Trigonal Cd6HgTe7 from first principles

The starting structure is that of CdTe (F-43m), with 1/7 of the Cd replaced by Hg in one ordered arrangement.

The geometry is from PBE (Quantum ESPRESSO, 45 Ry cutoff) under symmetry constraints. Single-point runs followed with revTPSS (VASP). Values from the machine-learned potential PET-OMat-S follow a separate relaxation.

Computing times, on virtual CPUs of a shared server
Method | k-points | One run
PBE (Quantum ESPRESSO) | 7×7×7 | 4.8 min on 16 CPUs
revTPSS (VASP) | 7×7×7 | not given
PET-OMat-S | n/a | under 1 s on 1 CPU
One run is the wall time to compute the 14-atom cell from scratch, at fixed geometry with those k-points, plus any analysis of its bands, orbitals and charges, which differs between methods.

Spin-orbit coupling is left out of the properties listed below, though the crystal holds Hg and Te.

Property | Method and value
Band gap (eV) | PBE gives 0.19, revTPSS gives 0.39
Formation energy (eV/atom) | PBE gives −0.408, PET-OMat-S gives −0.418
Volume per atom (Å³) | PBE gives 36.50, PET-OMat-S gives 36.47
Bulk modulus (GPa) | PET-OMat-S gives 34
Harmonic-mean electron mass (m_e) | revTPSS gives 0.044
Harmonic-mean hole mass (m_e) | revTPSS gives 0.13

The PBE gap is so narrow that the bands may be crossed or inverted.

At 0 K, PET-OMat-S finds no imaginary vibration in a supercell of 56 atoms.

The crystal is trigonal (R3m). Its primitive cell in extended XYZ format, in Å:
14
Lattice="0 0 -4.6928 0 4.064 -2.3464 26.7926 1.3547 2.3464" pbc="T T T"
Cd 3.836 1.355 -2.346
Cd 7.661 2.709 -4.693
Cd 11.482 4.064 -2.346
Cd 15.305 1.355 -2.346
Cd 19.13 2.709 0
Cd 22.953 4.064 -2.346
Te 2.887 4.064 -2.346
Te 6.709 1.355 -2.346
Te 10.532 2.709 -4.693
Te 14.353 4.064 -2.346
Te 18.177 1.355 -2.346
Te 22.001 2.709 0
Te 25.822 4.064 -2.346
Hg 0.002 4.064 -2.346

Cd has 4 Te at 2.87 Å; Hg has 4 Te at 2.88 Å.